Relaxed structures: HfTiC2

One point defect at a time was put into HfTiC2: C vacancy (next to 1 Hf and 5 Ti); Hf vacancy; C interstitial. The perfect cell has 32 atoms. Its lattice was held, and the atoms relaxed.

HfTiC2 (P4/nmm), relaxed in r2SCAN (VASP):
{"group": "P4/nmm", "origin": 2, "cell": {"a": 3.191, "c": 8.958}, "sites": [["C", "2c", 0.25, 0.25, 0.132], ["C", "2c", 0.25, 0.25, 0.6169], ["Hf", "2c", 0.25, 0.25, 0.8685], ["Ti", "2c", 0.25, 0.25, 0.3819]]}

A neutral C vacancy (next to 1 Hf and 5 Ti) in HfTiC2 (P4/nmm), 32-atom cell, relaxed in r2SCAN (VASP):
{"group": "I4mm", "cell": {"a": 6.383, "c": 17.915}, "sites": [["C", "2a", 0, 0, 0.1853], ["C", "2a", 0, 0, 0.6819], ["C", "2a", 0, 0, 0.9411], ["C", "4b", 0, 0.5, 0.1842], ["C", "4b", 0, 0.5, 0.4414], ["C", "8c", 0.2485, 0.2485, 0.558], ["C", "8c", 0.2493, 0.2493, 0.3166], ["Hf", "2a", 0, 0, 0.3127], ["Hf", "2a", 0, 0, 0.8131], ["Hf", "4b", 0, 0.5, 0.3161], ["Hf", "8c", 0.2497, 0.2497, 0.1843], ["Ti", "2a", 0, 0, 0.062], ["Ti", "2a", 0, 0, 0.5639], ["Ti", "4b", 0, 0.5, 0.0585], ["Ti", "8c", 0.2379, 0.2379, 0.9406]]}

A neutral C vacancy (next to 1 Hf and 5 Ti) in HfTiC2 (P4/nmm), 32-atom cell, relaxed in PBEsol (VASP):
{"group": "I4mm", "cell": {"a": 6.336, "c": 17.782}, "sites": [["C", "2a", 0, 0, 0.1853], ["C", "2a", 0, 0, 0.6816], ["C", "2a", 0, 0, 0.9412], ["C", "4b", 0, 0.5, 0.1841], ["C", "4b", 0, 0.5, 0.4414], ["C", "8c", 0.2486, 0.2486, 0.5579], ["C", "8c", 0.2494, 0.2494, 0.3167], ["Hf", "2a", 0, 0, 0.3131], ["Hf", "2a", 0, 0, 0.8131], ["Hf", "4b", 0, 0.5, 0.3159], ["Hf", "8c", 0.2497, 0.2497, 0.1844], ["Ti", "2a", 0, 0, 0.062], ["Ti", "2a", 0, 0, 0.5637], ["Ti", "4b", 0, 0.5, 0.0586], ["Ti", "8c", 0.2378, 0.2378, 0.9405]]}

A neutral Hf vacancy in HfTiC2 (P4/nmm), 32-atom cell, relaxed in r2SCAN (VASP):
{"group": "I4mm", "cell": {"a": 6.383, "c": 17.915}, "sites": [["C", "2a", 0, 0, 0.0667], ["C", "2a", 0, 0, 0.307], ["C", "2a", 0, 0, 0.5731], ["C", "2a", 0, 0, 0.8086], ["C", "4b", 0, 0.5, 0.0643], ["C", "4b", 0, 0.5, 0.3088], ["C", "8c", 0.2429, 0.2429, 0.9333], ["C", "8c", 0.2492, 0.2492, 0.1915], ["Hf", "2a", 0, 0, 0.9339], ["Hf", "4b", 0, 0.5, 0.434], ["Hf", "8c", 0.2469, 0.2469, 0.5642], ["Ti", "2a", 0, 0, 0.1887], ["Ti", "2a", 0, 0, 0.6925], ["Ti", "4b", 0, 0.5, 0.1911], ["Ti", "8c", 0.2455, 0.2455, 0.3107]]}

A neutral Hf vacancy in HfTiC2 (P4/nmm), 32-atom cell, relaxed in PBEsol (VASP):
{"group": "I4mm", "cell": {"a": 6.336, "c": 17.782}, "sites": [["C", "2a", 0, 0, 0.0667], ["C", "2a", 0, 0, 0.3078], ["C", "2a", 0, 0, 0.5727], ["C", "2a", 0, 0, 0.8085], ["C", "4b", 0, 0.5, 0.0646], ["C", "4b", 0, 0.5, 0.3087], ["C", "8c", 0.2445, 0.2445, 0.9333], ["C", "8c", 0.2492, 0.2492, 0.1916], ["Hf", "2a", 0, 0, 0.9341], ["Hf", "4b", 0, 0.5, 0.434], ["Hf", "8c", 0.2471, 0.2471, 0.5643], ["Ti", "2a", 0, 0, 0.1889], ["Ti", "2a", 0, 0, 0.6922], ["Ti", "4b", 0, 0.5, 0.1908], ["Ti", "8c", 0.2461, 0.2461, 0.3105]]}

A neutral C interstitial in HfTiC2 (P4/nmm), 32-atom cell, relaxed in r2SCAN (VASP):
33
Lattice="0 6.3825 0 -6.3825 0 0 3.1913 3.1913 8.9575" pbc="T T T"
Hf -0.081 1.621 1.087
Hf -0.081 4.762 1.087
C -4.876 6.383 1.109
C -1.654 6.383 1.148
Hf -3.25 1.591 1.169
C -4.825 3.191 1.179
C -1.671 3.191 1.178
Hf -3.25 4.792 1.169
Ti -5.19 6.383 3.154
C -0.095 1.646 3.376
Ti -4.894 3.191 3.408
Ti -1.564 3.191 3.406
C -0.095 4.736 3.376
Ti -1.578 6.383 3.395
C -3.329 1.362 3.475
C -3.329 5.02 3.475
C -3.6 6.383 4.249
C 1.733 6.383 5.378
C -1.598 3.191 5.52
C 1.615 3.191 5.512
Ti -0.025 4.77 5.527
Ti -0.025 7.995 5.527
Ti -3.139 4.708 5.612
C -1.463 6.383 5.559
Ti -3.139 8.057 5.612
Hf 1.591 6.383 7.731
Hf -1.596 3.191 7.785
Hf 1.561 3.191 7.771
C -3.204 4.785 7.75
C -0.003 4.789 7.751
Hf -1.584 6.383 7.765
C -3.204 7.98 7.75
C -0.003 7.976 7.751

A neutral C interstitial in HfTiC2 (P4/nmm), 32-atom cell, relaxed in PBEsol (VASP):
33
Lattice="0 6.3356 0 -6.3356 0 0 3.1678 3.1678 8.8909" pbc="T T T"
Hf -0.08 1.609 1.082
Hf -0.08 4.727 1.082
C -4.84 6.336 1.102
C -1.641 6.336 1.145
Hf -3.228 1.579 1.159
C -4.794 3.168 1.172
C -1.66 3.168 1.17
Hf -3.228 4.757 1.159
Ti -5.15 6.336 3.135
C -3.308 1.353 3.449
C -0.096 1.635 3.352
Ti -4.852 3.168 3.38
Ti -1.568 3.168 3.376
C -0.096 4.7 3.352
C -3.308 4.982 3.449
Ti -1.559 6.336 3.364
C -3.556 6.336 4.227
C 1.715 6.336 5.333
C -1.583 3.168 5.476
C 1.6 3.168 5.47
Ti -0.02 4.734 5.483
C -1.464 6.336 5.512
Ti -0.02 7.937 5.483
Ti -3.109 4.673 5.573
Ti -3.109 7.998 5.573
Hf -1.584 3.168 7.725
Hf 1.552 3.168 7.714
C -3.181 4.749 7.691
C -0.004 4.754 7.691
Hf -1.577 6.336 7.711
Hf 1.577 6.336 7.675
C -3.181 7.923 7.691
C -0.004 7.917 7.691
